Relaxed structures: Ba2HfTe4

Biaxial strain was applied to Ba2HfTe4 in the (001) plane. Positive strain is tensile. Indices refer to the conventional cell of the ordered crystal (I4/mmm). The atoms and the rest of the lattice relaxed, so that the only stress is the imposed one.

Ba2HfTe4 (I4/mmm), +0.8% biaxial strain in the (001) plane, relaxed in PBEsol (Quantum ESPRESSO):
{"group": "I4/mmm", "cell": {"a": 5.534, "c": 17.158}, "sites": [["Ba", "4e", 0, 0, 0.3623], ["Hf", "2a", 0, 0, 0], ["Te", "4c", 0, 0.5, 0], ["Te", "4e", 0, 0, 0.1674]]}

Ba2HfTe4 (I4/mmm), +1.6% biaxial strain in the (001) plane, relaxed in PBEsol (Quantum ESPRESSO):
{"group": "I4/mmm", "cell": {"a": 5.578, "c": 17.083}, "sites": [["Ba", "4e", 0, 0, 0.363], ["Hf", "2a", 0, 0, 0], ["Te", "4c", 0, 0.5, 0], ["Te", "4e", 0, 0, 0.1675]]}

Ba2HfTe4 (I4/mmm), +2.4% biaxial strain in the (001) plane, relaxed in PBEsol (Quantum ESPRESSO):
{"group": "I4/mmm", "cell": {"a": 5.622, "c": 17.009}, "sites": [["Ba", "4e", 0, 0, 0.3637], ["Hf", "2a", 0, 0, 0], ["Te", "4c", 0, 0.5, 0], ["Te", "4e", 0, 0, 0.1677]]}

Ba2HfTe4 (I4/mmm), +2.4% biaxial strain in the (001) plane, other dimensions held, relaxed in PBEsol (Quantum ESPRESSO):
{"group": "I4/mmm", "cell": {"a": 5.622, "c": 17.234}, "sites": [["Ba", "4e", 0, 0, 0.3628], ["Hf", "2a", 0, 0, 0], ["Te", "4c", 0, 0.5, 0], ["Te", "4e", 0, 0, 0.1666]]}
